Relaxed structures: AgCd

Biaxial strain was applied to AgCd in the (001) plane. Positive strain is tensile. The atoms and the rest of the lattice relaxed, so that the only stress is the imposed one.

AgCd (Pm-3m), +0.75% biaxial strain in the (001) plane, relaxed in r2SCAN (VASP):
{"group": "P4/mmm", "cell": {"a": 3.375, "c": 3.318}, "sites": [["Ag", "1a", 0, 0, 0], ["Cd", "1d", 0.5, 0.5, 0.5]]}

AgCd (Pm-3m), +0.75% biaxial strain in the (001) plane, relaxed in PBEsol (VASP):
{"group": "P4/mmm", "cell": {"a": 3.338, "c": 3.277}, "sites": [["Ag", "1a", 0, 0, 0], ["Cd", "1d", 0.5, 0.5, 0.5]]}

AgCd (Pm-3m), +0.75% biaxial strain in the (001) plane, relaxed in WC (GPAW):
{"group": "P4/mmm", "cell": {"a": 3.337, "c": 3.268}, "sites": [["Ag", "1a", 0, 0, 0], ["Cd", "1d", 0.5, 0.5, 0.5]]}

AgCd (Pm-3m), +0.75% biaxial strain in the (001) plane, relaxed in SCAN (VASP):
{"group": "P4/mmm", "cell": {"a": 3.355, "c": 3.294}, "sites": [["Ag", "1a", 0, 0, 0], ["Cd", "1d", 0.5, 0.5, 0.5]]}

AgCd (Pm-3m), +1.5% biaxial strain in the (001) plane, relaxed in r2SCAN (VASP):
{"group": "P4/mmm", "cell": {"a": 3.4, "c": 3.254}, "sites": [["Ag", "1a", 0, 0, 0], ["Cd", "1d", 0.5, 0.5, 0.5]]}

AgCd (Pm-3m), +1.5% biaxial strain in the (001) plane, relaxed in PBEsol (VASP):
{"group": "P4/mmm", "cell": {"a": 3.363, "c": 3.215}, "sites": [["Ag", "1a", 0, 0, 0], ["Cd", "1d", 0.5, 0.5, 0.5]]}

AgCd (Pm-3m), +1.5% biaxial strain in the (001) plane, relaxed in WC (GPAW):
{"group": "P4/mmm", "cell": {"a": 3.362, "c": 3.217}, "sites": [["Ag", "1a", 0, 0, 0], ["Cd", "1d", 0.5, 0.5, 0.5]]}

AgCd (Pm-3m), +1.5% biaxial strain in the (001) plane, relaxed in SCAN (VASP):
{"group": "P4/mmm", "cell": {"a": 3.38, "c": 3.22}, "sites": [["Ag", "1a", 0, 0, 0], ["Cd", "1d", 0.5, 0.5, 0.5]]}

AgCd (Pm-3m), +2.25% biaxial strain in the (001) plane, relaxed in r2SCAN (VASP):
{"group": "P4/mmm", "cell": {"a": 3.425, "c": 3.2}, "sites": [["Ag", "1a", 0, 0, 0], ["Cd", "1d", 0.5, 0.5, 0.5]]}

AgCd (Pm-3m), +2.25% biaxial strain in the (001) plane, relaxed in PBEsol (VASP):
{"group": "P4/mmm", "cell": {"a": 3.387, "c": 3.162}, "sites": [["Ag", "1a", 0, 0, 0], ["Cd", "1d", 0.5, 0.5, 0.5]]}

AgCd (Pm-3m), +2.25% biaxial strain in the (001) plane, relaxed in WC (GPAW):
{"group": "P4/mmm", "cell": {"a": 3.387, "c": 3.169}, "sites": [["Ag", "1a", 0, 0, 0], ["Cd", "1d", 0.5, 0.5, 0.5]]}

AgCd (Pm-3m), +2.25% biaxial strain in the (001) plane, relaxed in SCAN (VASP):
{"group": "P4/mmm", "cell": {"a": 3.405, "c": 3.171}, "sites": [["Ag", "1a", 0, 0, 0], ["Cd", "1d", 0.5, 0.5, 0.5]]}

AgCd (Pm-3m), +2.25% biaxial strain in the (001) plane, other dimensions held, relaxed in r2SCAN (VASP):
{"group": "P4/mmm", "cell": {"a": 3.425, "c": 3.35}, "sites": [["Ag", "1a", 0, 0, 0], ["Cd", "1d", 0.5, 0.5, 0.5]]}

AgCd (Pm-3m), +2.25% biaxial strain in the (001) plane, other dimensions held, relaxed in PBEsol (VASP):
{"group": "P4/mmm", "cell": {"a": 3.387, "c": 3.313}, "sites": [["Ag", "1a", 0, 0, 0], ["Cd", "1d", 0.5, 0.5, 0.5]]}

AgCd (Pm-3m), +2.25% biaxial strain in the (001) plane, other dimensions held, relaxed in WC (GPAW):
{"group": "P4/mmm", "cell": {"a": 3.387, "c": 3.312}, "sites": [["Ag", "1a", 0, 0, 0], ["Cd", "1d", 0.5, 0.5, 0.5]]}

AgCd (Pm-3m), +2.25% biaxial strain in the (001) plane, other dimensions held, relaxed in SCAN (VASP):
{"group": "P4/mmm", "cell": {"a": 3.405, "c": 3.33}, "sites": [["Ag", "1a", 0, 0, 0], ["Cd", "1d", 0.5, 0.5, 0.5]]}
